Relaxed structures: BaTeI

In BaTeI, every Te atom was replaced by S or Se. Each began in the structure of BaTeI, and the atoms and the lattice relaxed within its symmetry.

BaTeI (Immm), relaxed in PBEsol (VASP):
{"group": "Immm", "cell": {"a": 4.819, "b": 6.492, "c": 16.015}, "sites": [["Ba", "4i", 0, 0, 0.3638], ["I", "4j", 0, 0.5, 0.2911], ["Te", "4g", 0, 0.2846, 0]]}

BaTeI (Immm), relaxed in PBEsol+D3(BJ) (GPAW):
{"group": "Immm", "cell": {"a": 4.732, "b": 6.347, "c": 15.772}, "sites": [["Ba", "4i", 0, 0, 0.364], ["I", "4j", 0, 0.5, 0.2932], ["Te", "4g", 0, 0.2784, 0]]}

BaTeI (Immm), relaxed in TPSS (VASP):
{"group": "Immm", "cell": {"a": 4.908, "b": 6.72, "c": 16.309}, "sites": [["Ba", "4i", 0, 0, 0.3634], ["I", "4j", 0, 0.5, 0.2907], ["Te", "4g", 0, 0.2913, 0]]}

BaSI (Immm), relaxed in PBEsol (VASP):
{"group": "Immm", "cell": {"a": 4.469, "b": 6.742, "c": 14.985}, "sites": [["Ba", "4i", 0, 0, 0.3679], ["I", "4j", 0, 0.5, 0.3076], ["S", "4g", 0, 0.3436, 0]]}

BaSI (Immm), relaxed in TPSS (VASP):
{"group": "Immm", "cell": {"a": 4.551, "b": 6.869, "c": 15.476}, "sites": [["Ba", "4i", 0, 0, 0.3697], ["I", "4j", 0, 0.5, 0.3027], ["S", "4g", 0, 0.3448, 0]]}

BaSeI (Immm), relaxed in r2SCAN (VASP):
{"group": "Immm", "cell": {"a": 4.675, "b": 6.82, "c": 15.657}, "sites": [["Ba", "4i", 0, 0, 0.3664], ["I", "4j", 0, 0.5, 0.301], ["Se", "4g", 0, 0.3241, 0]]}

BaSeI (Immm), relaxed in PBEsol (VASP):
{"group": "Immm", "cell": {"a": 4.588, "b": 6.709, "c": 15.295}, "sites": [["Ba", "4i", 0, 0, 0.3657], ["I", "4j", 0, 0.5, 0.3032], ["Se", "4g", 0, 0.3215, 0]]}

BaSeI (Immm), relaxed in PBEsol+D3(BJ) (GPAW):
{"group": "Immm", "cell": {"a": 4.525, "b": 6.653, "c": 14.825}, "sites": [["Ba", "4i", 0, 0, 0.3631], ["I", "4j", 0, 0.5, 0.3106], ["Se", "4g", 0, 0.3197, 0]]}

BaSeI (Immm), relaxed in TPSS (VASP):
{"group": "Immm", "cell": {"a": 4.675, "b": 6.857, "c": 15.741}, "sites": [["Ba", "4i", 0, 0, 0.367], ["I", "4j", 0, 0.5, 0.2992], ["Se", "4g", 0, 0.3238, 0]]}

BaSeI (Immm), held on the lattice of BaTeI, relaxed in r2SCAN (VASP):
{"group": "Immm", "cell": {"a": 4.909, "b": 6.709, "c": 16.303}, "sites": [["Ba", "4i", 0, 0, 0.3704], ["I", "4j", 0, 0.5, 0.2893], ["Se", "4g", 0, 0.3213, 0]]}

BaSeI (Immm), held on the lattice of BaTeI, relaxed in PBEsol (VASP):
{"group": "Immm", "cell": {"a": 4.819, "b": 6.491, "c": 16.015}, "sites": [["Ba", "4i", 0, 0, 0.371], ["I", "4j", 0, 0.5, 0.2886], ["Se", "4g", 0, 0.3156, 0]]}

BaSeI (Immm), held on the lattice of BaTeI, relaxed in TPSS (VASP):
{"group": "Immm", "cell": {"a": 4.908, "b": 6.721, "c": 16.308}, "sites": [["Ba", "4i", 0, 0, 0.3708], ["I", "4j", 0, 0.5, 0.2877], ["Se", "4g", 0, 0.3204, 0]]}
